Computed properties of TaVCN (P63mc)

TaVCN was modelled from TaNbCN (P63mc; itself made from NbN by substitution) by replacing Nb by V.

Method
r2SCAN: meta-GGA DFT (our DFT code), gave the structure
HSE06: hybrid DFT (our DFT code), relaxed for itself

Computing times, on virtual CPUs of a shared AMD EPYC server
Method | k-points | One run
r2SCAN (our DFT code) | 13×13×3 | 35 s on 1 CPU
r2SCAN+SOC (our DFT code) | 13×13×3 | 78 s on 2 CPUs
MS1 (VASP) | 13×13×3 | not given
HSE06 (our DFT code) | 11×11×3 | 34 s on 4 CPUs
PBEsol+DMFT (w2dynamics) | 22×22×6 | not given
One run is the wall time to compute the 8-atom cell from scratch, at fixed geometry with those k-points, plus any analysis of its bands, orbitals and charges, which differs between methods. DMFT's k-points and times are for primitive cells, which can have fewer atoms, and one run covers its bands and all the iterations of its loop.

The formation energy's elemental references include diamond-cubic C. The resistivity is only the part that phonons cause in a perfect, ordered crystal, by the Boltzmann equation with harmonic phonons and no thermal expansion. In tests, half of 74 compounds measured 1.1 to 2 times r2SCAN's value, or 1.2 to 2.1 times PBEsol's, in part from their defects. A quarter measured more, carbides often several times as much, and a few about a third less than was computed. Spin-orbit coupling is left out, and can matter with Ta: in tests with Ta, W, Re, Ir and Pt, leaving it out put the resistivity 4 to 36% low. With a mean free path under about 3 nm a real metal's resistivity begins to saturate. That is left out, and may be why PBEsol puts titanium's and vanadium's about 25% high. Vanadium's is 60% high in r2SCAN, which makes its coupling too strong. The mean over directions is the inverse of the mean conductivity, and is near a polycrystal's value. HSE06 tends to make a metal's bands too wide and its moments too large, so a GGA is often nearer to measurement.

Structure
data_TaVCN
_symmetry_space_group_name_H-M 'P63mc'
_symmetry_Int_Tables_number 186
_cell_length_a 3.033
_cell_length_b 3.033
_cell_length_c 10.119
_cell_angle_alpha 90
_cell_angle_beta 90
_cell_angle_gamma 120
loop_
_atom_site_label
_atom_site_fract_x
_atom_site_fract_y
_atom_site_fract_z
C1 0 0 0.4908
N1 0.6667 0.3333 0.2498
V1 0.3333 0.6667 0.3919
Ta1 0.3333 0.6667 0.1175

Properties
Property | r2SCAN | HSE06
Formation energy (eV/atom) | −0.932 | −0.873
Volume per atom (Å³) | 10.08 | 9.91
Resistivity from phonons at 300 K (mean over directions), in μΩ cm | 47.1 | n/a

It has no band gap in r2SCAN, and the states at the Fermi level are mainly V d. It has none in HSE06 either. Dynamical mean-field theory (PBEsol+DMFT in w2dynamics; U = 5.8 eV and J = 0.64 eV on V d; a static U of 6 eV on N p) describes the paramagnet at 600 K. Such results depend on U and J, and some true Mott insulators stay metals. The paramagnet is a Fermi liquid. It has a mass enhancement of 1.3 and no large unscreened d moment.

Stability
At 0 K, r2SCAN finds no imaginary vibration in a supercell of 400 atoms.